Relaxed structures: Cr2FeAl

Films of Cr2FeAl with (110) faces were cut to different thicknesses. Each has the bulk's composition, and bare surfaces. The in-plane lattice was held at the bulk's, and all atoms relaxed.

The (110) surface of Cr2FeAl (F-43m), 4.0 Å film, spin-polarized, relaxed in PBEsol (our DFT code) (doubtful):
8
Lattice="5.6846 0 0 0 4.0196 0 0 0 15.0098" pbc="T T F"
Al 1.299 0 6.196
Cr 2.925 2.01 6.458
Fe 5.618 2.01 6.694
Cr 4.37 0 6.809
Cr 1.527 2.01 8.201
Fe 2.775 0 8.316
Cr 0.083 0 8.552
Al 4.141 2.01 8.813

The (110) surface of Cr2FeAl (F-43m), 4.0 Å film, spin-polarized, relaxed in r2SCAN (VASP) (doubtful):
8
Lattice="5.8631 0 0 0 4.1458 0 0 0 15.0098" pbc="T T F"
Cr 2.969 2.073 6.249
Al 1.37 0 6.358
Fe 5.821 2.073 6.613
Cr 4.499 0 6.669
Cr 1.567 2.073 8.341
Fe 2.889 0 8.397
Al 4.301 2.073 8.652
Cr 0.037 0 8.761

The (110) surface of Cr2FeAl (F-43m), 6.0 Å film, spin-polarized, relaxed in PBEsol (our DFT code) (doubtful):
12
Lattice="5.6846 0 0 0 4.0196 0 0 0 17.0196" pbc="T T F"
Al 1.323 0 6.157
Cr 2.853 2.01 6.455
Fe 5.68 2.01 6.628
Cr 4.347 0 6.686
Cr 0.097 0 8.51
Fe 2.804 0 8.51
Cr 1.421 2.01 8.51
Al 4.224 2.01 8.51
Cr 4.347 0 10.334
Fe 5.68 2.01 10.392
Cr 2.853 2.01 10.564
Al 1.323 0 10.862

The (110) surface of Cr2FeAl (F-43m), 8.0 Å film, spin-polarized, relaxed in PBEsol (our DFT code) (doubtful):
16
Lattice="5.6846 0 0 0 4.0196 0 0 0 19.0294" pbc="T T F"
Al 1.344 0 6.199
Cr 2.885 2.01 6.446
Fe 5.671 2.01 6.638
Cr 4.355 0 6.698
Cr 1.408 2.01 8.443
Cr 0.023 0 8.469
Fe 2.821 0 8.458
Al 4.231 2.01 8.564
Al 1.389 0 10.465
Cr 4.25 0 10.587
Cr 2.865 2.01 10.56
Fe 5.664 2.01 10.572
Cr 1.513 2.01 12.331
Fe 2.829 0 12.392
Cr 0.043 0 12.584
Al 4.186 2.01 12.83
